Crystal record: CaGa2Si2 (P63/mmc)

CaGa2Si2 was built from CaAl2Si2 (P63/mmc) by replacing Al by Ga.

We optimised the atoms and lattice with plane-wave PBEsol in our DFT code, keeping the symmetry. We then ran the hybrid HSE06 (our DFT code) and the hybrid HISS (our DFT code) on the result. For comparison we relaxed it with the machine-learned potential PET-OMAD-S.

Computing times, on virtual CPUs of a shared AMD EPYC server
Method | k-points | One run
PBEsol (our DFT code) | 9×9×2 | 24 s on 1 CPU
MS0 (VASP) | 9×9×2 | not given
r2SCAN (VASP) | 9×9×2 | not given
HSE06 (our DFT code) | 9×9×2 | 47 s on 4 CPUs
HISS (our DFT code) | 9×9×2 | 44 s on 4 CPUs
PET-OMAD-S | n/a | under 1 s on 1 CPU
One run is the wall time to compute the 10-atom cell from scratch, at fixed geometry with those k-points, plus any analysis of its bands, orbitals and charges, which differs between methods.

In a related crystal, the density of states at E_F still moved on a denser k-mesh. PBEsol: This metal's phonons change too much with the k-mesh or smearing to give. The resistivity is only the part that phonons cause in a perfect, ordered crystal, by the Boltzmann equation with harmonic phonons and no thermal expansion. In tests, half of 74 compounds measured 1.1 to 2 times r2SCAN's value, or 1.2 to 2.1 times PBEsol's, in part from their defects. A quarter measured more, carbides often several times as much, and a few about a third less than was computed. The mean over directions is the inverse of the mean conductivity, and is near a polycrystal's value. HSE06 tends to make a metal's bands too wide and its moments too large, so a GGA is often nearer to measurement. HISS tends to make a metal's bands too wide and its moments too large, so a GGA is often nearer to measurement. HISS is a doubly range-separated hybrid on PBE, with exact exchange only at middle range. The density of states is a broadened average over interpolated bands, and can be 20% or more from the value at the Fermi level itself.

Formation energy (eV/atom): PBEsol gives −0.227, PET-OMAD-S gives −0.239
Volume per atom (Å³): PBEsol gives 20.34, PET-OMAD-S gives 20.35
Resistivity from phonons at 300 K (mean over directions), in μΩ cm: PBEsol gives 38.8
Bulk modulus (GPa): PBEsol gives 60, PET-OMAD-S gives 58
Density of states at E_F (states/eV per atom): PBEsol gives 0.40, HSE06 gives 0.30, HISS gives 0.27

It has no band gap in PBEsol, and the states at the Fermi level are mainly Si p and Ga p. It has none in HSE06 or HISS either.

At 0 K, PBEsol finds no imaginary vibration in a supercell of 320 atoms.

The crystal is hexagonal, P63/mmc (No. 194), with a = 4.258 Å, c = 12.953 Å. Its sites are Ga 4f (1/3, 2/3, 0.0825); Si 4f (2/3, 1/3, 0.1131); Ca 2b (0, 0, 1/4).